Relaxed structures: Au4Ag3CdIn

The Cd and In atoms of Au4Ag3CdIn were arranged in different patterns on the sites that they share. All patterns used one cell of 18 atoms with 4 of these sites, and the atoms and the lattice relaxed.

Au4Ag3CdIn (P1), relaxed in PBEsol:
18
Lattice="-4.5889 2.0664 0.0353 4.5931 6.2083 -0.0262 -1.9148 -2.0788 -8.2837" pbc="T T T"
Au -3.735 -0.01 -7.359
Au 0.856 2.061 -7.39
In -0.966 -0.007 -6.431
In -0.964 4.13 -6.427
Au -2.796 2.063 -5.499
Au 1.795 4.134 -5.53
Ag -0.029 2.064 -4.567
Ag -0.027 6.201 -4.563
Ag -1.885 -0.004 -3.681
Ag -1.883 4.134 -3.676
Au 0.89 4.133 -2.763
Au -3.701 2.062 -2.732
Cd -0.949 2.066 -1.853
Cd -0.947 6.203 -1.849
Au -2.765 4.134 -0.897
Au 1.826 6.205 -0.928
Ag -0.004 -0.001 -0.026
Ag -0.002 4.136 -0.021

Au4Ag3CdIn (P1), relaxed in r2SCAN:
18
Lattice="-4.5771 2.1007 -0.0262 4.5822 6.3129 0.0319 -2.021 -2.1103 -8.4618" pbc="T T T"
Au -3.822 -0.007 -7.54
Au 0.757 2.099 -7.511
In -1.042 -0.004 -6.575
In -1.039 4.202 -6.573
Au -2.844 2.1 -5.63
Au 1.736 4.206 -5.601
Ag -0.089 2.101 -4.659
Ag -0.087 6.307 -4.657
Ag -1.929 -0.003 -3.764
Ag -1.926 4.204 -3.761
Au -3.742 2.098 -2.842
Au 0.838 4.204 -2.813
Cd -0.977 2.101 -1.892
Cd -0.974 6.308 -1.889
Au -2.777 4.204 -0.957
Au 1.803 6.31 -0.928
Ag -0.007 -0.002 -0.028
Ag -0.004 4.205 -0.026

Au4Ag3CdIn (P-1), P-1 order with 100% unlike pairs, relaxed in r2SCAN:
{"group": "P-1", "cell": {"a": 5.022, "b": 7.817, "c": 8.956, "alpha": 70.76, "beta": 83.39, "gamma": 78.93}, "sites": [["Ag", "1f", 0.5, 0, 0.5], ["Ag", "1g", 0, 0.5, 0.5], ["Ag", "2i", 0.2197, 0.0544, 0.0534], ["Ag", "2i", 0.2795, 0.4436, 0.9458], ["Au", "2i", 0.0528, 0.8882, 0.3879], ["Au", "2i", 0.1646, 0.6647, 0.1667], ["Au", "2i", 0.3379, 0.8334, 0.8361], ["Au", "2i", 0.4441, 0.6114, 0.61], ["Cd", "2i", 0.3918, 0.2222, 0.7237], ["In", "2i", 0.1079, 0.2758, 0.2781]]}

Au4Ag3CdIn (P-1), P-1 order with 67% unlike pairs, relaxed in PBEsol:
{"group": "P-1", "cell": {"a": 5.032, "b": 7.722, "c": 8.768, "alpha": 71.32, "beta": 84.34, "gamma": 77.62}, "sites": [["Ag", "2i", 0.0308, 0.6931, 0.9477], ["Ag", "2i", 0.2479, 0.2526, 0.5006], ["Ag", "2i", 0.4705, 0.8046, 0.0535], ["Au", "2i", 0.085, 0.0842, 0.8336], ["Au", "2i", 0.1958, 0.861, 0.6095], ["Au", "2i", 0.3061, 0.6376, 0.3887], ["Au", "2i", 0.4162, 0.4159, 0.1666], ["Cd", "2i", 0.1401, 0.4728, 0.7241], ["In", "2i", 0.3582, 0.0282, 0.2756]]}

Au4Ag3CdIn (P-1), P-1 order with 67% unlike pairs, relaxed in r2SCAN:
{"group": "P-1", "cell": {"a": 5.05, "b": 7.802, "c": 8.924, "alpha": 71.03, "beta": 83.71, "gamma": 78.34}, "sites": [["Ag", "2i", 0.0306, 0.6934, 0.9473], ["Ag", "2i", 0.2481, 0.2537, 0.5], ["Ag", "2i", 0.4703, 0.8042, 0.0546], ["Au", "2i", 0.0881, 0.084, 0.8342], ["Au", "2i", 0.1968, 0.8614, 0.6097], ["Au", "2i", 0.305, 0.6382, 0.388], ["Au", "2i", 0.4143, 0.4153, 0.1655], ["Cd", "2i", 0.1412, 0.4736, 0.723], ["In", "2i", 0.3567, 0.0275, 0.2768]]}
